Relaxed structures: Pt2GeSi

Shear strain was applied to Pt2GeSi between [001] and [100]. The strain is the decrease of the right angle between them, in hundredths of a radian. Indices refer to the conventional cell of the ordered crystal (Pmn21). Only the atoms relaxed in the strained cells.

Pt2GeSi (Pmn21), +1.2% shear strain between [001] and [100], relaxed in PBEsol (GPAW):
{"group": "Pc", "cell": {"a": 3.626, "b": 5.708, "c": 6.986, "beta": 120.58}, "sites": [["Ge", "2a", 0.5878, 0.0662, 0.0847], ["Pt", "2a", 0.1907, 0.2599, 0.6922], ["Pt", "2a", 0.3099, 0.2608, 0.3086], ["Si", "2a", 0.9116, 0.4322, 0.9145]]}

Pt2GeSi (Pmn21), +2.4% shear strain between [001] and [100], relaxed in PBEsol (GPAW):
{"group": "Pc", "cell": {"a": 3.627, "b": 5.708, "c": 6.949, "beta": 120.07}, "sites": [["Ge", "2a", 0.5908, 0.0662, 0.0846], ["Pt", "2a", 0.1893, 0.2599, 0.6922], ["Pt", "2a", 0.3111, 0.2608, 0.3086], ["Si", "2a", 0.9088, 0.4323, 0.9145]]}

Pt2GeSi (Pmn21), +3.6% shear strain between [001] and [100], relaxed in PBEsol (GPAW):
{"group": "Pc", "cell": {"a": 3.627, "b": 5.708, "c": 6.912, "beta": 119.57}, "sites": [["Ge", "2a", 0.5938, 0.0661, 0.0846], ["Pt", "2a", 0.188, 0.2599, 0.6922], ["Pt", "2a", 0.3122, 0.2608, 0.3086], ["Si", "2a", 0.906, 0.4324, 0.9146]]}
